Relaxed structures: Cr2Ir

Biaxial strain was applied to Cr2Ir in the (001) plane. Positive strain is tensile. The atoms and the rest of the lattice relaxed, so that the only stress is the imposed one.

Cr2Ir (Fd-3m), relaxed in r2SCAN (our DFT code):
{"group": "Fd-3m", "origin": 2, "cell": {"a": 6.631}, "sites": [["Cr", "16c", 0, 0, 0], ["Ir", "8b", 0.125, 0.125, 0.625]]}

Cr2Ir (Fd-3m), relaxed in TM (VASP):
{"group": "Fd-3m", "origin": 2, "cell": {"a": 6.608}, "sites": [["Cr", "16c", 0, 0, 0], ["Ir", "8b", 0.125, 0.125, 0.625]]}

Cr2Ir (Fd-3m), relaxed in r2SCAN+rVV10 (VASP):
{"group": "Fd-3m", "origin": 2, "cell": {"a": 6.613}, "sites": [["Cr", "16d", 0, 0, 0.5], ["Ir", "8a", 0.125, 0.125, 0.125]]}

Cr2Ir (Fd-3m), relaxed in HSE06 (our DFT code):
{"group": "Fd-3m", "origin": 2, "cell": {"a": 6.597}, "sites": [["Cr", "16d", 0, 0, 0.5], ["Ir", "8a", 0.125, 0.125, 0.125]]}

Cr2Ir (Fd-3m), -0.5% biaxial strain in the (001) plane, relaxed in r2SCAN (our DFT code):
{"group": "I4_1/amd", "origin": 2, "cell": {"a": 4.666, "c": 6.662}, "sites": [["Cr", "8c", 0, 0, 0], ["Ir", "4b", 0, 0.25, 0.375]]}

Cr2Ir (Fd-3m), -0.5% biaxial strain in the (001) plane, relaxed in PBEsol (our DFT code):
{"group": "I4_1/amd", "origin": 2, "cell": {"a": 4.646, "c": 6.634}, "sites": [["Cr", "8c", 0, 0, 0], ["Ir", "4b", 0, 0.25, 0.375]]}

Cr2Ir (Fd-3m), -0.5% biaxial strain in the (001) plane, relaxed in TM (VASP):
{"group": "I4_1/amd", "origin": 2, "cell": {"a": 4.649, "c": 6.638}, "sites": [["Cr", "8c", 0, 0, 0], ["Ir", "4b", 0, 0.25, 0.375]]}

Cr2Ir (Fd-3m), -0.5% biaxial strain in the (001) plane, relaxed in HSE06 (our DFT code):
{"group": "I4_1/amd", "origin": 2, "cell": {"a": 4.642, "c": 6.628}, "sites": [["Cr", "8c", 0, 0, 0], ["Ir", "4b", 0, 0.25, 0.375]]}

Cr2Ir (Fd-3m), +0.5% biaxial strain in the (001) plane, relaxed in r2SCAN (our DFT code):
{"group": "I4_1/amd", "origin": 2, "cell": {"a": 4.712, "c": 6.601}, "sites": [["Cr", "8c", 0, 0, 0], ["Ir", "4b", 0, 0.25, 0.375]]}

Cr2Ir (Fd-3m), +0.5% biaxial strain in the (001) plane, relaxed in PBEsol (our DFT code):
{"group": "I4_1/amd", "origin": 2, "cell": {"a": 4.692, "c": 6.574}, "sites": [["Cr", "8c", 0, 0, 0], ["Ir", "4b", 0, 0.25, 0.375]]}

Cr2Ir (Fd-3m), +0.5% biaxial strain in the (001) plane, relaxed in TM (VASP):
{"group": "I4_1/amd", "origin": 2, "cell": {"a": 4.696, "c": 6.578}, "sites": [["Cr", "8c", 0, 0, 0], ["Ir", "4b", 0, 0.25, 0.375]]}

Cr2Ir (Fd-3m), +0.5% biaxial strain in the (001) plane, relaxed in HSE06 (our DFT code):
{"group": "I4_1/amd", "origin": 2, "cell": {"a": 4.688, "c": 6.567}, "sites": [["Cr", "8c", 0, 0, 0], ["Ir", "4b", 0, 0.25, 0.375]]}

Cr2Ir (Fd-3m), +1% biaxial strain in the (001) plane, relaxed in r2SCAN (our DFT code):
{"group": "I4_1/amd", "origin": 2, "cell": {"a": 4.736, "c": 6.572}, "sites": [["Cr", "8c", 0, 0, 0], ["Ir", "4b", 0, 0.25, 0.375]]}

Cr2Ir (Fd-3m), +1% biaxial strain in the (001) plane, relaxed in PBEsol (our DFT code):
{"group": "I4_1/amd", "origin": 2, "cell": {"a": 4.716, "c": 6.545}, "sites": [["Cr", "8c", 0, 0, 0], ["Ir", "4b", 0, 0.25, 0.375]]}

Cr2Ir (Fd-3m), +1% biaxial strain in the (001) plane, relaxed in TM (VASP):
{"group": "I4_1/amd", "origin": 2, "cell": {"a": 4.719, "c": 6.55}, "sites": [["Cr", "8c", 0, 0, 0], ["Ir", "4b", 0, 0.25, 0.375]]}

Cr2Ir (Fd-3m), +1% biaxial strain in the (001) plane, relaxed in r2SCAN+rVV10 (VASP):
{"group": "I4_1/amd", "origin": 2, "cell": {"a": 4.723, "c": 6.553}, "sites": [["Cr", "8c", 0, 0, 0], ["Ir", "4b", 0, 0.25, 0.375]]}

Cr2Ir (Fd-3m), +1% biaxial strain in the (001) plane, relaxed in HSE06 (our DFT code):
{"group": "I4_1/amd", "origin": 2, "cell": {"a": 4.712, "c": 6.538}, "sites": [["Cr", "8c", 0, 0, 0], ["Ir", "4b", 0, 0.25, 0.375]]}

Cr2Ir (Fd-3m), +1% biaxial strain in the (001) plane, other dimensions held, relaxed in r2SCAN (our DFT code):
{"group": "I4_1/amd", "origin": 2, "cell": {"a": 4.736, "c": 6.631}, "sites": [["Cr", "8c", 0, 0, 0], ["Ir", "4b", 0, 0.25, 0.375]]}

Cr2Ir (Fd-3m), +1% biaxial strain in the (001) plane, other dimensions held, relaxed in PBEsol (our DFT code):
{"group": "I4_1/amd", "origin": 2, "cell": {"a": 4.716, "c": 6.603}, "sites": [["Cr", "8c", 0, 0, 0], ["Ir", "4b", 0, 0.25, 0.375]]}

Cr2Ir (Fd-3m), +1% biaxial strain in the (001) plane, other dimensions held, relaxed in TM (VASP):
{"group": "I4_1/amd", "origin": 2, "cell": {"a": 4.719, "c": 6.608}, "sites": [["Cr", "8c", 0, 0, 0], ["Ir", "4b", 0, 0.25, 0.375]]}

Cr2Ir (Fd-3m), +1% biaxial strain in the (001) plane, other dimensions held, relaxed in HSE06 (our DFT code):
{"group": "I4_1/amd", "origin": 2, "cell": {"a": 4.712, "c": 6.597}, "sites": [["Cr", "8c", 0, 0, 0], ["Ir", "4b", 0, 0.25, 0.375]]}
